Relaxed structures: Mo4Te7S

Biaxial strain was applied to Mo4Te7S in the (001) plane. Positive strain is tensile. Indices refer to the conventional cell of the ordered crystal (Cm). On the hexagonal axes of the simpler crystal in which Te and S aren't told apart, (001) is of the type {10-11}. The atoms and the rest of the lattice relaxed, so that the only stress is the imposed one.

Mo4Te7S (Cm), -3% biaxial strain in the (001) plane, relaxed in rev-vdW-DF2 (VASP):
{"group": "Cm", "cell": {"a": 27.735, "b": 3.381, "c": 6.094, "beta": 101.75}, "sites": [["Mo", "2a", 0.1239, 0, 0.4621], ["Mo", "2a", 0.1244, 0.5, 0.9581], ["Mo", "2a", 0.3785, 0, 0.0301], ["Mo", "2a", 0.3786, 0.5, 0.5549], ["S", "2a", 0.4325, 0, 0.7622], ["Te", "2a", 0.0557, 0, 0.7286], ["Te", "2a", 0.0569, 0.5, 0.2251], ["Te", "2a", 0.1915, 0.5, 0.353], ["Te", "2a", 0.1922, 0, 0.8537], ["Te", "2a", 0.3083, 0, 0.6446], ["Te", "2a", 0.3123, 0.5, 0.1518], ["Te", "2a", 0.445, 0.5, 0.2757]]}

Mo4Te7S (Cm), -1.5% biaxial strain in the (001) plane, relaxed in rev-vdW-DF2 (VASP):
{"group": "Cm", "cell": {"a": 28.164, "b": 3.433, "c": 6.061, "beta": 101.9}, "sites": [["Mo", "2a", 0.1215, 0, 0.445], ["Mo", "2a", 0.1215, 0.5, 0.9688], ["Mo", "2a", 0.3756, 0, 0.0421], ["Mo", "2a", 0.376, 0.5, 0.5392], ["S", "2a", 0.0687, 0.5, 0.2383], ["Te", "2a", 0.0558, 0, 0.7242], ["Te", "2a", 0.1868, 0, 0.8499], ["Te", "2a", 0.1907, 0.5, 0.357], ["Te", "2a", 0.3088, 0.5, 0.1446], ["Te", "2a", 0.3094, 0, 0.645], ["Te", "2a", 0.4421, 0, 0.7746], ["Te", "2a", 0.4429, 0.5, 0.2714]]}

Mo4Te7S (Cm), +1.5% biaxial strain in the (001) plane, relaxed in rev-vdW-DF2 (VASP):
{"group": "Cm", "cell": {"a": 28.929, "b": 3.538, "c": 6.004, "beta": 101.52}, "sites": [["Mo", "2a", 0.1243, 0, 0.7895], ["Mo", "2a", 0.1246, 0.5, 0.2915], ["Mo", "2a", 0.3781, 0.5, 0.201], ["Mo", "2a", 0.3782, 0, 0.7235], ["S", "2a", 0.4289, 0, 0.0963], ["Te", "2a", 0.0597, 0, 0.3916], ["Te", "2a", 0.06, 0.5, 0.8947], ["Te", "2a", 0.1888, 0.5, 0.0173], ["Te", "2a", 0.1892, 0, 0.5182], ["Te", "2a", 0.3111, 0, 0.9839], ["Te", "2a", 0.315, 0.5, 0.4845], ["Te", "2a", 0.4422, 0.5, 0.6078]]}

Mo4Te7S (Cm), +3% biaxial strain in the (001) plane, relaxed in rev-vdW-DF2 (VASP):
{"group": "Cm", "cell": {"a": 29.221, "b": 3.59, "c": 5.977, "beta": 100.68}, "sites": [["Mo", "2a", 0.1245, 0, 0.7907], ["Mo", "2a", 0.1248, 0.5, 0.292], ["Mo", "2a", 0.3779, 0.5, 0.2003], ["Mo", "2a", 0.378, 0, 0.7224], ["S", "2a", 0.4277, 0, 0.0932], ["Te", "2a", 0.061, 0, 0.3956], ["Te", "2a", 0.0611, 0.5, 0.8981], ["Te", "2a", 0.188, 0.5, 0.012], ["Te", "2a", 0.1883, 0, 0.513], ["Te", "2a", 0.3119, 0, 0.989], ["Te", "2a", 0.3158, 0.5, 0.4895], ["Te", "2a", 0.4411, 0.5, 0.6041]]}

Mo4Te7S (Cm), +3% biaxial strain in the (001) plane, other dimensions held, relaxed in rev-vdW-DF2 (VASP):
{"group": "Cm", "cell": {"a": 29.326, "b": 3.59, "c": 6.04, "beta": 101.28}, "sites": [["Mo", "2a", 0.1245, 0, 0.7903], ["Mo", "2a", 0.1248, 0.5, 0.2917], ["Mo", "2a", 0.3778, 0.5, 0.2002], ["Mo", "2a", 0.378, 0, 0.7234], ["S", "2a", 0.4274, 0, 0.0947], ["Te", "2a", 0.0614, 0, 0.3939], ["Te", "2a", 0.0615, 0.5, 0.8962], ["Te", "2a", 0.1877, 0.5, 0.0151], ["Te", "2a", 0.188, 0, 0.5158], ["Te", "2a", 0.3121, 0, 0.9861], ["Te", "2a", 0.3161, 0.5, 0.4869], ["Te", "2a", 0.4407, 0.5, 0.6058]]}
